Relaxed structures: HfTiSi4

Films of HfTiSi4 with (110) faces were cut to different thicknesses. Each has the bulk's composition, and bare surfaces. Indices refer to the conventional cell of the ordered crystal (F222). The in-plane lattice was held at the bulk's, and all atoms relaxed.

The (110) surface of HfTiSi4 (F222), 6.4 Å film, relaxed in PBE (VASP):
18
Lattice="8.7733 0 0 0 4.8932 0 0 0 18.6262" pbc="T T F"
Si 2.338 0.59 6.445
Si 4.309 2.245 6.622
Hf 6.517 3.58 7.301
Ti 0.033 1.142 7.579
Si 4.332 4.889 7.853
Si 2.228 2.489 7.974
Si 0.123 3.581 8.349
Si 6.436 1.15 8.458
Hf 2.184 0.042 9.313
Ti 4.402 2.489 9.313
Si 6.436 3.829 10.168
Si 0.123 1.397 10.277
Si 2.228 2.489 10.652
Si 4.332 0.09 10.773
Ti 0.033 3.836 11.048
Hf 6.517 1.398 11.325
Si 4.309 2.734 12.004
Si 2.338 4.388 12.182
